Magnetic moments of Y2Fe2O5 (Pbam)

The starting structure is that of Pr2Cu2O5 (Pbam), with Cu replaced by Fe, and Pr replaced by Y.

VASP relaxed the atoms and the lattice in PBE+U, with PBE PAW potentials (O, Fe_pv, Y_sv), a 520 eV cutoff, Gaussian smearing of 0.05 eV, U = 5.3 eV on Fe d and 4×3×6 k-points along the computed cell's own vectors. r2SCAN was run once at that geometry, with no U, from the same starting spins. The spins are collinear and spin–orbit coupling is left out, so no moment has an orbital part. An atom's moment is the part within a sphere round it, so the atoms' moments needn't add up to the cell's. In a test, such moments on V to Ni lay typically 0.2 to 0.4 μB from measured ordered moments. In a test, a search of spin orders like the one below ended with antiparallel spins for three in four known antiferromagnets, and with parallel ones for seven in eight ferromagnets.

Computing times, on virtual CPUs of a shared Intel Xeon server
Method | k-points | Work | Runs | Total CPU time
PBE+U (VASP) | 4×3×6 | 1 cell of 18 atoms, relaxed | 8 | 3.1 h
r2SCAN (VASP) | 4×3×6 | 1 cell of 18 atoms, fixed geometry | 1 | 42 min
A total includes any relaxation, mostly from another method's geometry, and further runs for band edges, spin states, other properties or references, whose cells and meshes can differ.

A machine-learned potential finds that the relaxed structure, once disturbed, distorts and gains about 92 meV per atom or more. The PBE+U formation energy is against the pure elements, each relaxed by the same method but with no U on Fe. It includes the fitted corrections of Wang et al. (2021) that the Materials Project uses: −0.687 eV for each O and −2.256 eV for each Fe. In a test on known compounds, such values lay typically 0.05 eV per atom from measured enthalpies, and over 0.18 in one case of ten. It doesn't show whether the crystal is stable against other compounds.

The crystal is orthorhombic (Pbam). Its 18-atom cell in POSCAR format:
Y2Fe2O5
1.0
6.0022 0 0
0 9.202 0
0 0 4.0277
O Fe Y
10 4 4
Direct
0.7231 0.3704 0.5
0.2769 0.6296 0.5
0.2231 0.1296 0.5
0.7769 0.8704 0.5
0.1227 0.3463 0
0.8773 0.6537 0
0.6227 0.1537 0
0.3773 0.8463 0
0.5 0.5 0
0 0 0
0.7962 0.3907 0
0.2038 0.6093 0
0.2962 0.1093 0
0.7038 0.8907 0
0.8264 0.1303 0.5
0.1736 0.8697 0.5
0.3264 0.3697 0.5
0.6736 0.6303 0.5

Spin moments in μB, in the same order of atoms:
PBE+U: 0.05 −0.05 −0.05 0.05 −0.01 0.01 0.01 −0.01 0.00 0.00 3.69 −3.69 −3.69 3.69 −0.03 0.03 0.03 −0.03
r2SCAN: 0.08 −0.08 −0.08 0.08 0.01 −0.01 −0.01 0.01 0.00 0.00 3.54 −3.54 −3.54 3.54 −0.05 0.05 0.05 −0.05

Property | Method and value
Net spin moment of the 18-atom cell | PBE+U gives 0.00 μB, r2SCAN gives 0.00 μB
Formation energy | PBE+U gives −2.692 eV/atom
Volume | PBE+U gives 12.36 Å³ per atom

In PBE+U the state given has antiparallel spins that cancel, and a gap at the computed k-points. Its spins started with sizes of 5 μB on Fe. The crystal was first relaxed from a start with parallel spins, and two other patterns of signs were then tried at that geometry. The lower lay 27 meV per atom of Fe below the first state, so it was relaxed in its turn and is the one given. The first had parallel spins, with a net moment of 16.00 μB for this cell. An order that wasn't tried may lie lower. The relaxation kept the symmetry of the atoms and their starting spins. Any distortions of under 0.02 Å were then averaged out.